Relaxed structures from a DFT study of C on O's site in TiO2 (I41/amd)

They can include metastable forms and reference structures, such as a clean host or a free molecule. Learned potentials proposed many of the starting structures, and made any amorphous part.

A periodic cell (CO95Ti48, charge +5, atomic moments summing to 0.7 μB), relaxed in r2SCAN:
144
Lattice="0 -7.5551 9.58 0 7.5551 9.58 -11.3326 -7.5551 0" pbc="T T T"
O -3.641 -2.801 0.8
Ti -7.474 -4.731 1.176
O -1.793 -0.213 1.248
O -5.65 -4.657 1.601
O -3.654 -0.958 3.039
O -0.125 -0.986 3.075
O -7.575 -4.728 3.187
O -3.778 -4.732 3.187
Ti -9.405 -8.503 3.624
Ti -9.413 -4.739 3.628
Ti -5.65 -4.728 3.604
Ti -5.686 -0.966 3.611
Ti -1.905 -0.97 3.799
O -9.55 -6.62 3.987
O -5.682 -6.622 3.977
O -1.891 -2.862 4.035
O -5.622 -2.835 3.996
O -1.879 0.934 4.068
O -9.449 -8.509 5.568
O -1.891 -4.751 5.601
O -9.451 -4.731 5.566
O -5.683 -4.728 5.57
O -5.643 -0.956 5.555
O -1.898 -0.975 5.652
O -1.901 2.841 5.655
Ti -9.418 -10.406 5.99
Ti -9.455 -6.62 5.99
Ti -5.729 -6.621 5.954
Ti -5.664 -2.853 5.996
Ti -1.905 -2.929 6.033
Ti -9.42 -2.826 5.985
Ti -5.62 0.93 5.969
Ti -1.903 0.933 6.07
O -11.328 -10.41 6.412
O -7.587 -6.621 6.374
O -3.817 -6.62 6.366
O -11.326 -2.844 6.411
O -7.553 -2.847 6.391
O -3.774 -2.848 6.41
O -3.764 0.932 6.412
O -0.01 0.932 6.409
O -5.708 -6.613 7.94
O -9.448 -10.444 7.98
O -9.453 -6.623 7.971
O -1.899 -6.614 7.968
O -1.871 -2.924 8.001
O -9.448 -2.788 7.981
O -5.665 -2.842 7.986
O -5.651 0.938 7.959
O -1.89 0.935 8.016
O -1.866 4.806 8.001
Ti -11.321 -10.368 8.336
Ti -3.844 -6.613 8.334
Ti -11.314 -2.893 8.338
Ti -7.546 -10.403 8.388
Ti -11.321 -6.631 8.356
Ti -7.568 -6.619 8.392
Ti -7.547 -2.834 8.387
Ti -3.777 -2.837 8.389
Ti -7.523 0.939 8.381
Ti -3.798 0.941 8.422
O -7.578 -8.51 8.792
O -3.812 -8.495 8.761
O -11.33 -4.713 8.782
O -7.589 -4.726 8.791
O -3.811 -4.737 8.765
O -3.775 -0.961 8.806
O 0 -0.975 8.787
O -7.53 -0.945 8.788
O -3.772 2.838 8.803
O -11.27 -12.425 8.914
O -11.26 -0.792 8.924
O -4.031 -6.616 10.328
O -7.628 -10.407 10.369
O -11.312 -6.619 10.356
O -7.561 -6.618 10.377
O -3.644 -2.877 10.383
O -7.617 -2.828 10.367
O -0.049 -2.806 10.404
O -7.487 0.937 10.367
O -3.807 0.939 10.389
O -0.055 4.677 10.396
Ti -4.003 -8.499 10.717
C -1.361 -6.612 10.723
Ti -4.006 -4.73 10.724
Ti -11.144 -12.076 10.782
Ti -7.647 -8.516 10.754
O -1.802 -5.463 10.84
Ti -7.651 -4.722 10.754
Ti -11.142 -1.163 10.779
Ti -3.757 -0.961 10.778
Ti -7.472 -0.949 10.755
Ti -0.026 -0.885 10.813
Ti -3.76 2.842 10.775
Ti -0.029 2.758 10.813
O -9.425 -12.392 11.159
O -5.731 -8.612 11.164
O -9.471 -8.521 11.192
O -9.473 -4.709 11.191
O -5.734 -4.63 11.167
O -5.648 -1.022 11.183
O -9.42 -0.856 11.163
O -1.885 -0.915 11.194
O -1.887 2.787 11.192
O -3.656 -4.723 12.624
O -0.12 -4.698 12.66
O -7.545 -8.501 12.775
O -7.549 -4.738 12.776
O -7.572 -0.958 12.771
O -3.775 -0.958 12.771
O -0.007 -0.923 12.773
O -0.011 2.792 12.77
Ti -9.448 -8.512 13.186
Ti -9.453 -4.72 13.188
Ti -5.694 -4.724 13.193
Ti -5.642 -0.967 13.187
Ti -1.896 -0.943 13.18
Ti -1.905 2.81 13.18
Ti -1.908 -4.714 13.386
O -5.565 -6.622 13.539
O -9.492 -10.408 13.565
O -9.424 -6.617 13.559
O -5.623 -2.855 13.579
O -9.497 -2.827 13.564
O -1.884 -2.827 13.614
O -1.921 0.933 13.593
O -5.645 -4.735 15.136
O -9.423 -8.511 15.151
O -9.421 -4.724 15.15
O -5.678 -0.961 15.153
O -1.893 -0.938 15.182
Ti -9.334 -6.617 15.519
Ti -5.662 -2.838 15.579
Ti -1.899 -2.759 15.618
Ti -1.973 0.933 15.566
O -11.321 -6.623 15.886
O -7.507 -6.627 15.937
O -7.551 -2.841 15.972
O -3.771 -2.846 15.991
O -9.4 -6.604 17.501
O -5.663 -2.839 17.567
Ti -11.298 -6.619 17.706
Ti -3.774 -2.837 17.968
O -7.524 -4.734 18.368

A periodic cell (CO47Ti24, charge +6), relaxed in r2SCAN:
72
Lattice="0 0 9.58 -7.5551 7.5551 0 -9.4438 -1.8888 4.79" pbc="T T T"
Ti -3.976 2.886 1.155
Ti -7.38 6.364 1.213
O -1.677 -0.167 1.435
O -5.72 2.99 1.577
C -1.74 0.961 2.088
O -11.212 6.565 3.05
O -3.696 2.882 3.057
O -7.57 6.482 3.126
O -7.542 2.704 3.19
O -1.834 0.938 3.358
Ti -5.615 -0.964 3.597
Ti -9.431 2.701 3.57
Ti -5.661 2.82 3.611
Ti -9.404 6.368 3.652
O -5.515 0.935 3.954
O -9.403 4.602 3.983
O -13.138 4.721 3.989
O -5.609 4.697 3.994
O -9.412 0.79 4.196
O -5.657 -0.956 5.533
O -9.415 6.689 5.454
O -13.033 2.827 5.586
O -5.705 2.81 5.565
O -9.49 2.881 5.647
Ti -5.644 0.914 5.934
Ti -13.122 4.715 5.975
Ti -5.623 4.691 5.983
Ti -9.306 1.172 6.071
Ti -9.395 4.779 6.068
Ti -1.96 0.962 6.163
O -11.152 0.22 6.273
O -7.57 0.787 6.356
O -3.796 0.909 6.374
O -15.056 4.685 6.355
O -7.524 4.735 6.401
O -11.274 4.828 6.405
O -5.703 0.962 7.93
O -1.894 0.994 7.969
O -9.484 1.081 7.973
O -13.195 4.761 7.971
O -9.395 4.836 7.972
O -5.643 4.777 7.992
Ti -7.544 0.899 8.396
Ti -3.87 1.014 8.403
Ti -15.053 4.665 8.382
Ti -7.499 4.657 8.357
Ti -11.307 4.847 8.372
Ti -11.355 1.172 8.492
O -7.632 -0.968 8.747
O -7.54 2.845 8.77
O -11.338 2.94 8.811
O -3.805 2.857 8.762
O -11.314 6.666 8.782
O -7.465 6.799 8.959
O -11.371 0.858 10.277
O -7.481 0.909 10.334
O -15.11 4.693 10.34
O -3.995 0.986 10.362
O -7.72 4.672 10.385
O -11.121 4.784 10.409
Ti -7.541 -1.016 10.701
Ti -11.483 6.666 10.736
Ti -7.603 2.726 10.771
Ti -11.324 2.975 10.822
O -9.428 -0.964 11.143
O -5.666 -1.048 11.125
O -9.443 2.666 11.209
O -13.18 2.854 11.171
O -7.484 -0.9 12.722
O -11.293 2.784 12.765
Ti -9.331 -0.948 12.992
Ti -13.189 2.86 13.167

A periodic cell (CO47Ti24, charge +6), relaxed in HSE06:
72
Lattice="0 0 9.58 -7.5551 7.5551 0 -9.4438 -1.8888 4.79" pbc="T T T"
C -2.25 0.948 1.247
Ti -4.003 3.037 1.177
Ti -7.379 6.38 1.217
O -1.723 -0.206 1.354
O -5.719 2.879 1.587
O -3.651 2.897 3.038
O -7.623 6.532 3.11
O -11.192 6.552 3.057
O -7.546 2.744 3.194
Ti -5.646 -0.949 3.581
Ti -5.691 2.832 3.614
Ti -9.446 2.881 3.604
Ti -9.413 6.618 3.742
O -5.547 0.946 3.972
O -1.88 0.949 4.043
O -13.151 4.727 3.989
O -9.418 4.676 4.032
O -5.633 4.709 4
O -9.378 0.747 4.191
O -5.644 -0.933 5.517
O -5.687 2.826 5.55
O -13.143 2.882 5.582
O -9.504 2.856 5.629
O -9.431 6.609 5.59
Ti -5.663 0.956 5.927
Ti -1.895 0.955 5.995
Ti -9.294 1.143 6.022
Ti -5.653 4.717 5.989
Ti -13.141 4.792 5.984
O -11.122 0.176 6.146
Ti -9.404 4.754 6.058
O -7.554 0.843 6.358
O -3.789 0.951 6.379
O -15.074 4.744 6.382
O -7.538 4.703 6.427
O -11.303 4.765 6.437
O -5.704 0.95 7.925
O -9.517 1.016 7.913
O -1.888 0.955 7.926
O -13.213 4.756 7.966
O -9.415 4.817 7.987
O -5.662 4.753 7.984
Ti -3.812 0.964 8.232
Ti -7.543 0.898 8.382
Ti -7.523 4.634 8.369
Ti -15.067 4.684 8.384
Ti -11.315 4.732 8.367
Ti -11.335 0.982 8.539
O -7.605 -0.958 8.756
O -7.578 2.838 8.784
O -11.322 2.877 8.827
O -3.838 2.776 8.86
O -11.367 6.692 8.857
O -7.468 6.85 8.995
O -7.541 0.923 10.317
O -15.116 4.708 10.332
O -11.363 0.958 10.382
O -11.196 4.708 10.397
O -7.627 4.678 10.379
O -3.524 0.967 10.616
Ti -7.54 -0.994 10.709
Ti -7.636 2.728 10.786
Ti -11.345 2.842 10.821
Ti -11.476 6.448 10.757
O -5.651 -0.951 11.116
O -9.428 -0.931 11.117
O -9.445 2.785 11.242
O -13.209 2.866 11.211
O -7.479 -0.935 12.677
O -11.314 2.748 12.781
Ti -9.392 -0.929 12.962
Ti -13.208 2.869 13.152

A periodic cell (CO47Ti24, charge +5, net moment 1 μB), relaxed in HSE06:
72
Lattice="0 0 9.58 -7.5551 7.5551 0 -9.4438 -1.8888 4.79" pbc="T T T"
C -1.366 0.961 1.149
Ti -4.027 2.849 1.163
Ti -7.348 6.34 1.201
O -1.768 -0.194 1.271
O -5.744 2.918 1.61
O -3.657 2.859 3.034
O -11.191 6.611 3.033
O -7.668 6.562 3.062
O -7.558 2.74 3.206
Ti -5.671 -0.976 3.611
Ti -5.706 2.828 3.623
Ti -9.464 2.891 3.597
Ti -9.44 6.634 3.768
O -5.569 0.933 3.981
O -13.148 4.719 4.018
O -9.428 4.701 4.041
O -5.655 4.707 4.001
O -1.875 0.964 4.077
O -9.393 0.79 4.17
O -5.647 -0.958 5.54
O -13.13 2.811 5.58
O -5.67 2.825 5.554
O -9.486 2.878 5.626
O -9.45 6.621 5.615
Ti -5.621 0.916 5.934
Ti -1.96 0.992 6.046
Ti -9.268 1.17 6.009
Ti -13.116 4.693 5.981
Ti -5.641 4.699 5.997
O -11.239 0.211 6.073
Ti -9.415 4.774 6.064
O -7.545 0.866 6.363
O -3.799 0.946 6.398
O -15.055 4.69 6.384
O -11.303 4.737 6.444
O -7.542 4.7 6.431
O -5.72 0.936 7.933
O -9.566 0.991 7.874
O -1.908 0.951 7.978
O -13.223 4.732 7.988
O -5.665 4.737 7.985
O -9.413 4.8 7.993
Ti -7.539 0.895 8.382
Ti -3.846 0.969 8.378
Ti -7.525 4.634 8.357
Ti -15.052 4.681 8.385
Ti -11.309 4.764 8.411
Ti -11.362 0.988 8.592
O -7.626 -0.966 8.766
O -7.596 2.815 8.788
O -3.808 2.838 8.78
O -11.355 6.634 8.79
O -11.329 2.884 8.863
O -7.466 6.778 8.963
O -7.548 0.907 10.327
O -4.042 0.964 10.323
O -15.161 4.701 10.329
O -11.383 0.977 10.424
O -7.629 4.649 10.379
O -11.198 4.786 10.402
Ti -7.574 -1.012 10.727
Ti -11.54 6.661 10.736
Ti -7.643 2.71 10.792
Ti -11.359 2.959 10.813
O -5.705 -1.039 11.154
O -9.448 -0.93 11.166
O -9.45 2.803 11.241
O -13.216 2.908 11.206
O -7.506 -0.943 12.722
O -11.312 2.798 12.786
Ti -9.413 -0.938 12.993
Ti -13.206 2.829 13.182

A periodic cell (CO47Ti24, charge +4), relaxed in HSE06:
72
Lattice="0 0 9.58 -7.5551 7.5551 0 -9.4438 -1.8888 4.79" pbc="T T T"
C -1.197 0.957 1.125
Ti -3.965 2.83 1.167
Ti -7.393 6.444 1.184
O -1.776 -0.181 1.303
O -5.71 2.925 1.609
O -3.655 2.859 3.056
O -7.643 6.55 3.09
O -11.191 6.594 3.059
O -7.537 2.772 3.196
Ti -5.651 -0.976 3.609
Ti -9.448 2.843 3.593
Ti -5.685 2.837 3.614
Ti -9.425 6.619 3.771
O -5.576 0.937 3.976
O -13.165 4.714 4.02
O -5.642 4.717 4.002
O -9.375 0.847 4.087
O -1.867 0.951 4.091
O -9.409 4.688 4.055
O -5.624 -0.953 5.542
O -13.142 2.811 5.586
O -9.511 2.811 5.622
O -5.673 2.828 5.554
O -9.45 6.602 5.613
Ti -5.642 0.918 5.934
Ti -9.311 1.058 5.986
Ti -13.137 4.699 5.989
Ti -9.421 4.711 6.046
Ti -5.642 4.708 5.995
O -11.24 0.187 6.097
Ti -1.951 0.973 6.052
O -7.567 0.828 6.36
O -3.8 0.948 6.393
O -11.312 4.73 6.439
O -7.547 4.697 6.423
O -15.086 4.756 6.379
O -9.542 1.008 7.896
O -5.723 0.964 7.921
O -1.901 0.941 7.977
O -13.23 4.73 7.978
O -5.658 4.72 7.976
O -9.419 4.766 7.984
Ti -7.56 0.923 8.389
Ti -3.852 0.966 8.367
Ti -15.082 4.699 8.391
Ti -7.535 4.691 8.364
Ti -11.317 4.758 8.402
Ti -11.344 0.97 8.584
O -7.613 -0.947 8.785
O -7.577 2.837 8.809
O -3.774 2.834 8.781
O -11.345 6.634 8.784
O -11.337 2.874 8.857
O -7.464 6.706 8.882
O -7.537 0.926 10.339
O -4.084 0.965 10.305
O -15.155 4.716 10.337
O -11.365 0.971 10.414
O -7.632 4.714 10.386
O -11.198 4.796 10.397
Ti -7.546 -0.986 10.75
Ti -11.479 6.687 10.739
Ti -7.615 2.758 10.783
Ti -11.34 2.963 10.811
O -5.674 -1.022 11.172
O -9.441 -0.928 11.197
O -9.436 2.81 11.23
O -13.208 2.908 11.201
O -7.505 -0.946 12.738
O -11.306 2.816 12.774
Ti -9.422 -0.944 13.029
Ti -13.205 2.826 13.178

A periodic cell (CO47Ti24, charge +2), relaxed in HSE06:
72
Lattice="0 0 9.58 -7.5551 7.5551 0 -9.4438 -1.8888 4.79" pbc="T T T"
C -1.195 0.955 0.804
Ti -3.915 2.817 1.154
Ti -7.408 6.462 1.212
O -1.677 -0.218 1.371
O -5.68 2.895 1.602
O -3.651 2.859 3.048
O -11.174 6.586 3.037
O -7.572 6.522 3.149
O -7.523 2.799 3.196
Ti -5.715 -0.966 3.591
Ti -9.441 2.841 3.611
Ti -5.667 2.851 3.607
Ti -9.401 6.645 3.686
O -5.577 0.946 3.966
O -1.832 0.957 4.037
O -13.177 4.708 4.016
O -9.405 4.706 4.027
O -5.603 4.722 4.015
O -9.423 0.932 4.09
O -5.626 -0.955 5.539
O -5.708 2.833 5.548
O -13.126 2.808 5.581
O -9.498 2.849 5.62
O -9.458 6.617 5.556
Ti -5.63 0.925 5.93
Ti -1.899 0.97 6.019
Ti -9.323 1.053 6.009
Ti -13.148 4.715 5.986
Ti -9.416 4.738 6.015
Ti -5.655 4.718 5.998
O -11.154 0.226 6.151
O -3.829 0.981 6.348
O -7.565 0.814 6.386
O -7.548 4.721 6.427
O -15.07 4.773 6.399
O -11.307 4.75 6.427
O -5.72 0.948 7.924
O -2.017 0.87 7.879
O -9.49 1.045 7.952
O -13.215 4.731 7.975
O -5.655 4.709 7.978
O -9.419 4.758 7.975
Ti -7.555 0.9 8.4
Ti -3.857 0.947 8.354
Ti -15.072 4.737 8.413
Ti -11.309 4.745 8.395
Ti -7.539 4.703 8.396
Ti -11.31 0.939 8.509
O -7.623 -0.947 8.809
O -7.55 2.831 8.829
O -3.765 2.83 8.771
O -11.332 2.868 8.828
O -11.37 6.618 8.784
O -7.486 6.621 8.892
O -4.018 0.958 10.309
O -7.551 0.917 10.373
O -11.358 0.966 10.361
O -15.157 4.72 10.368
O -7.634 4.697 10.41
O -11.213 4.773 10.388
Ti -11.49 6.668 10.75
Ti -7.605 2.755 10.787
Ti -11.33 2.924 10.789
Ti -7.673 -0.975 10.869
O -5.685 -0.995 11.182
O -9.489 -0.912 11.245
O -9.437 2.797 11.227
O -13.207 2.88 11.195
O -7.515 -0.951 12.786
O -11.311 2.832 12.759
Ti -13.199 2.828 13.172
Ti -9.638 -0.946 13.332

A periodic cell (CO47Ti24, charge +1, net moment 1 μB), relaxed in HSE06:
72
Lattice="0 0 9.58 -7.5551 7.5551 0 -9.4438 -1.8888 4.79" pbc="T T T"
Ti -7.541 6.706 1.116
Ti -3.805 2.849 1.213
O -5.681 2.847 1.635
O -9.448 6.69 1.59
O -7.55 6.677 3.146
O -7.607 2.752 3.193
O -3.823 2.821 3.205
O -11.331 6.639 3.164
Ti -9.452 3.114 3.544
Ti -9.417 6.744 3.527
Ti -5.64 -0.954 3.581
Ti -5.715 2.807 3.609
O -9.427 4.82 3.917
O -5.703 0.927 4.013
O -1.916 0.99 3.995
O -13.179 4.716 4.003
O -5.72 4.703 3.99
O -9.431 0.263 4.522
C -9.428 -0.697 5.444
O -9.455 2.881 5.437
O -9.462 6.619 5.536
O -5.7 -0.94 5.56
O -13.242 2.831 5.57
O -5.663 2.827 5.569
Ti -5.678 0.937 5.991
Ti -1.944 0.969 5.966
Ti -13.232 4.725 5.982
Ti -5.661 4.724 5.982
Ti -9.449 4.796 6.021
Ti -9.449 1.179 6.32
O -3.8 0.944 6.386
O -15.093 4.733 6.382
O -7.554 4.718 6.392
O -11.328 4.75 6.4
O -11.35 1.032 6.491
O -7.553 1.007 6.489
O -1.881 0.91 7.899
O -9.446 4.645 7.933
O -5.63 0.924 7.987
O -13.218 4.705 7.956
O -5.657 4.683 7.959
O -9.449 1.028 8.146
Ti -15.131 4.676 8.349
Ti -7.479 0.884 8.449
Ti -11.435 1.003 8.441
Ti -3.762 0.962 8.389
Ti -7.535 4.599 8.378
Ti -11.357 4.748 8.378
O -7.566 6.494 8.745
O -7.508 -0.964 8.775
O -7.496 2.795 8.822
O -3.747 2.833 8.804
O -11.387 2.859 8.826
O -11.299 6.615 8.791
O -15.084 4.694 10.329
O -7.569 4.698 10.348
O -7.534 0.917 10.384
O -11.375 0.958 10.394
O -3.772 0.969 10.352
O -11.318 4.74 10.367
Ti -7.487 -0.964 10.734
Ti -11.336 2.864 10.787
Ti -7.561 2.863 10.778
Ti -11.312 6.624 10.767
O -9.441 -1.01 11.056
O -5.642 -0.94 11.174
O -13.213 2.862 11.213
O -9.451 2.868 11.168
O -7.545 -1.033 12.689
O -11.298 2.783 12.775
Ti -9.423 -1.25 12.913
Ti -13.218 2.829 13.175

A periodic cell (CO47Ti24), relaxed in HSE06:
72
Lattice="0 0 9.58 -7.5551 7.5551 0 -9.4438 -1.8888 4.79" pbc="T T T"
C -0.755 0.723 1.029
Ti -3.807 2.878 1.207
Ti -7.347 6.497 1.191
O -1.646 -0.285 1.377
O -5.696 2.894 1.632
O -11.164 6.6 3.045
O -7.562 2.787 3.193
O -3.806 2.806 3.193
O -7.529 6.486 3.175
Ti -5.656 -0.954 3.558
Ti -5.67 2.823 3.604
Ti -9.422 2.791 3.673
Ti -9.354 6.64 3.703
O -5.645 0.92 3.989
O -1.863 0.98 4.014
O -13.132 4.733 3.986
O -9.416 4.697 3.996
O -5.617 4.71 4.028
O -9.361 0.821 4.076
O -5.591 -0.956 5.531
O -9.43 6.628 5.535
O -9.454 2.838 5.572
O -5.719 2.811 5.581
O -13.279 2.87 5.553
Ti -9.577 0.644 5.976
Ti -5.735 0.912 5.979
Ti -1.938 1.006 5.972
Ti -9.409 4.629 5.96
Ti -13.126 4.734 5.983
Ti -5.644 4.699 5.998
O -7.59 0.75 6.396
O -3.798 0.973 6.378
O -11.413 1.098 6.445
O -11.298 4.723 6.417
O -7.539 4.722 6.401
O -15.025 4.817 6.416
O -1.921 0.892 7.923
O -5.687 0.953 7.934
O -9.474 0.96 8.014
O -13.181 4.724 7.982
O -9.418 4.734 7.96
O -5.645 4.673 7.958
Ti -7.623 0.915 8.344
Ti -3.83 0.987 8.345
Ti -11.345 0.996 8.391
Ti -15.059 4.72 8.43
Ti -7.555 4.671 8.378
Ti -11.29 4.758 8.412
O -7.576 -0.966 8.807
O -7.533 2.8 8.785
O -11.339 2.876 8.841
O -3.743 2.852 8.788
O -11.343 6.648 8.78
O -7.394 6.575 8.801
O -3.873 1.006 10.332
O -7.69 4.659 10.344
O -7.551 0.918 10.357
O -11.362 0.976 10.38
O -15.103 4.718 10.372
O -11.176 4.79 10.382
Ti -11.393 6.704 10.744
Ti -7.617 -0.942 10.801
Ti -7.576 2.783 10.787
Ti -11.281 2.876 10.804
O -9.456 -0.933 11.186
O -5.626 -0.929 11.164
O -9.438 2.764 11.217
O -13.195 2.891 11.195
O -7.504 -0.984 12.743
O -11.304 2.795 12.78
Ti -9.528 -1.023 13.178
Ti -13.203 2.841 13.156

A periodic cell (CO47Ti24, charge -1, net moment 1 μB), relaxed in HSE06:
72
Lattice="0 0 9.58 -7.5551 7.5551 0 -9.4438 -1.8888 4.79" pbc="T T T"
Ti -3.775 2.832 1.203
Ti -7.555 6.566 1.215
O -5.663 2.819 1.617
O -9.458 6.605 1.618
O -3.779 2.824 3.173
O -7.552 2.858 3.163
O -7.548 6.517 3.218
O -11.342 6.629 3.172
Ti -5.678 -0.943 3.583
Ti -9.447 2.845 3.592
Ti -5.664 2.833 3.588
Ti -9.437 6.616 3.579
O -5.67 0.943 4.007
O -9.411 0.994 3.993
O -1.861 0.959 3.991
O -13.221 4.719 4.007
O -5.632 4.707 4.014
O -9.466 4.758 3.984
O -9.478 2.922 5.535
O -5.671 -0.944 5.565
O -13.227 2.836 5.569
O -5.673 2.826 5.571
O -9.462 6.634 5.561
C -9.496 -0.943 5.689
Ti -5.649 0.94 5.991
Ti -9.433 0.992 6.001
Ti -1.846 0.954 5.986
Ti -13.221 4.726 5.99
Ti -9.445 4.749 5.976
Ti -5.668 4.718 5.984
O -7.55 0.943 6.403
O -11.344 0.966 6.41
O -3.775 0.954 6.407
O -15.106 4.718 6.405
O -7.557 4.73 6.388
O -11.343 4.755 6.411
O -5.654 0.918 7.959
O -1.882 0.945 7.96
O -9.443 1.035 8.009
O -13.221 4.722 7.962
O -9.444 4.698 7.955
O -5.659 4.699 7.954
Ti -11.316 0.942 8.377
Ti -7.562 0.936 8.375
Ti -3.772 0.942 8.377
Ti -15.127 4.723 8.385
Ti -11.338 4.722 8.381
Ti -7.557 4.706 8.383
O -7.575 -0.962 8.785
O -11.361 2.845 8.803
O -7.508 2.793 8.773
O -3.772 2.831 8.8
O -11.324 6.61 8.8
O -7.531 6.557 8.781
O -7.579 4.633 10.324
O -7.547 0.923 10.352
O -3.781 0.946 10.359
O -11.351 0.954 10.355
O -15.105 4.712 10.358
O -11.337 4.727 10.363
Ti -7.601 -0.952 10.783
Ti -11.333 2.834 10.772
Ti -7.559 2.809 10.768
Ti -11.347 6.612 10.784
O -9.448 -0.942 11.106
O -5.673 -0.95 11.197
O -13.224 2.836 11.196
O -9.452 2.817 11.18
O -7.559 -0.952 12.749
O -11.338 2.839 12.747
Ti -13.224 2.832 13.168
Ti -9.451 -0.946 13.261

A periodic cell (CO47Ti24, charge -2), relaxed in HSE06:
72
Lattice="0 0 9.58 -7.5551 7.5551 0 -9.4438 -1.8888 4.79" pbc="T T T"
Ti -3.765 2.831 1.209
Ti -7.559 6.646 1.18
O -5.663 2.819 1.618
O -9.473 6.543 1.635
O -3.791 2.817 3.18
O -7.555 2.862 3.168
O -11.351 6.637 3.183
O -7.551 6.581 3.217
Ti -5.693 -0.939 3.581
Ti -9.446 2.842 3.604
Ti -5.668 2.833 3.588
Ti -9.439 6.618 3.576
O -5.688 0.945 4.012
O -9.418 1.004 3.969
O -1.887 0.961 3.985
O -13.226 4.721 4.01
O -5.645 4.712 4.013
O -9.457 4.764 3.989
O -9.47 2.92 5.53
C -9.484 -0.945 5.632
O -5.694 -0.945 5.571
O -13.229 2.835 5.563
O -5.658 2.833 5.568
O -9.463 6.631 5.566
Ti -9.432 0.908 5.968
Ti -5.657 0.947 6.002
Ti -1.846 0.945 5.991
Ti -13.232 4.724 5.997
Ti -9.442 4.73 5.974
Ti -5.671 4.725 5.984
O -11.36 1.022 6.428
O -7.53 1.007 6.422
O -3.784 0.956 6.403
O -15.087 4.667 6.423
O -7.551 4.729 6.386
O -11.34 4.751 6.411
O -1.896 0.942 7.939
O -5.647 0.903 7.97
O -9.444 0.967 8.008
O -13.211 4.727 7.97
O -9.444 4.689 7.961
O -5.659 4.692 7.957
Ti -11.31 0.939 8.371
Ti -7.562 0.935 8.369
Ti -3.758 0.94 8.375
Ti -15.133 4.726 8.377
Ti -11.335 4.722 8.38
Ti -7.56 4.712 8.394
O -7.55 -0.962 8.78
O -11.345 2.843 8.803
O -7.521 2.788 8.778
O -3.766 2.831 8.802
O -7.538 6.548 8.758
O -11.305 6.609 8.806
O -7.565 4.634 10.32
O -7.548 0.924 10.358
O -3.756 0.946 10.364
O -11.352 0.955 10.36
O -15.103 4.71 10.361
O -11.356 4.721 10.36
Ti -7.605 -0.943 10.787
Ti -11.329 2.828 10.773
Ti -7.559 2.826 10.767
Ti -11.34 6.605 10.796
O -9.447 -0.942 11.081
O -5.663 -0.946 11.194
O -13.222 2.836 11.198
O -9.454 2.827 11.177
O -7.55 -0.953 12.731
O -11.34 2.846 12.75
Ti -13.225 2.833 13.17
Ti -9.452 -0.945 13.318

A periodic cell (CO47Ti24, charge +3, net moment 1 μB), relaxed in HSE06:
72
Lattice="0 0 9.58 -7.5551 7.5551 0 -9.4438 -1.8888 4.79" pbc="T T T"
C -1.161 0.952 0.877
Ti -3.952 2.821 1.162
Ti -7.387 6.392 1.178
O -1.668 -0.176 1.277
O -5.694 2.886 1.599
O -3.632 2.862 3.039
O -11.153 6.602 3.027
O -7.626 6.537 3.099
O -7.523 2.796 3.193
Ti -5.695 -0.968 3.602
Ti -5.685 2.849 3.612
Ti -9.455 2.868 3.59
Ti -9.408 6.655 3.744
O -5.564 0.943 3.973
O -13.154 4.713 4.018
O -5.625 4.719 4.003
O -9.38 0.948 4.082
O -1.844 0.961 4.078
O -9.412 4.709 4.058
O -5.642 -0.955 5.54
O -5.686 2.835 5.547
O -13.129 2.811 5.581
O -9.515 2.863 5.638
O -9.453 6.626 5.607
Ti -5.625 0.919 5.929
Ti -9.309 1.113 5.973
Ti -13.139 4.703 5.982
Ti -5.642 4.71 5.994
Ti -9.421 4.754 6.039
O -11.148 0.181 6.059
Ti -1.904 0.983 6.079
O -7.567 0.847 6.361
O -3.819 0.963 6.375
O -15.074 4.745 6.383
O -7.548 4.708 6.426
O -11.315 4.75 6.437
O -5.737 0.933 7.924
O -9.538 1.015 7.899
O -1.982 0.936 7.968
O -13.229 4.734 7.98
O -5.654 4.707 7.968
O -9.424 4.761 7.988
Ti -7.571 0.895 8.378
Ti -3.862 0.955 8.359
Ti -15.074 4.724 8.393
Ti -7.536 4.677 8.365
Ti -11.315 4.756 8.404
Ti -11.327 0.952 8.569
O -7.645 -0.956 8.788
O -7.574 2.815 8.814
O -3.797 2.836 8.776
O -11.36 6.622 8.786
O -11.332 2.876 8.853
O -7.464 6.61 8.884
O -4.022 0.962 10.309
O -15.159 4.715 10.348
O -7.573 0.905 10.352
O -11.355 0.971 10.411
O -7.617 4.665 10.405
O -11.211 4.784 10.398
Ti -7.646 -0.996 10.821
Ti -7.618 2.723 10.783
Ti -11.343 2.955 10.798
Ti -11.508 6.678 10.752
O -5.685 -0.999 11.167
O -9.465 -0.935 11.233
O -9.437 2.82 11.231
O -13.208 2.896 11.195
O -7.488 -0.956 12.767
O -11.313 2.824 12.771
Ti -9.502 -0.943 13.241
Ti -13.203 2.824 13.179
